Relaxed structures: NbCo4Ni

One point defect at a time was put into NbCo4Ni: Ni-on-Co antisite; Nb vacancy. The perfect cell has 24 atoms. Its lattice was held, and the atoms relaxed.

A neutral Ni-on-Co antisite in NbCo4Ni (F-43m), 24-atom cell, spin-polarized, relaxed in r2SCAN:
{"group": "R3m", "cell": {"a": 9.338, "c": 11.436}, "sites": [["Co", "9b", 0.0829, 0.1657, 0.7938], ["Co", "9b", 0.1665, 0.0832, 0.4583], ["Co", "9b", 0.168, 0.3361, 0.9565], ["Co", "18c", 0, 0.2506, 0.1238], ["Nb", "3a", 0, 0, 0.0011], ["Nb", "9b", 0.1703, 0.3405, 0.3345], ["Ni", "3a", 0, 0, 0.2489], ["Ni", "3a", 0, 0, 0.6242], ["Ni", "9b", 0.1669, 0.3338, 0.5846]]}

A neutral Ni-on-Co antisite in NbCo4Ni (F-43m), 24-atom cell, spin-polarized, relaxed in PBEsol:
{"group": "R3m", "cell": {"a": 9.199, "c": 11.267}, "sites": [["Co", "9b", 0.0836, 0.1672, 0.7931], ["Co", "9b", 0.1652, 0.0826, 0.4573], ["Co", "9b", 0.167, 0.334, 0.9574], ["Co", "18c", 0.0836, 0.4159, 0.7918], ["Nb", "3a", 0, 0, 0.0008], ["Nb", "9b", 0.1674, 0.3347, 0.3334], ["Ni", "3a", 0, 0, 0.2489], ["Ni", "3a", 0, 0, 0.6242], ["Ni", "9b", 0.167, 0.3339, 0.584]]}

A neutral Nb vacancy in NbCo4Ni (F-43m), 24-atom cell, spin-polarized, relaxed in r2SCAN:
{"group": "P-43m", "cell": {"a": 6.603}, "sites": [["Co", "4e", 0.3764, 0.3764, 0.3764], ["Co", "12i", 0.1232, 0.1232, 0.3714], ["Nb", "3c", 0, 0.5, 0.5], ["Ni", "4e", 0.2554, 0.2554, 0.7446]]}

A neutral Nb vacancy in NbCo4Ni (F-43m), 24-atom cell, spin-polarized, relaxed in PBEsol:
{"group": "P-43m", "cell": {"a": 6.505}, "sites": [["Co", "4e", 0.376, 0.376, 0.376], ["Co", "12i", 0.1235, 0.1235, 0.3731], ["Nb", "3c", 0, 0.5, 0.5], ["Ni", "4e", 0.254, 0.254, 0.746]]}
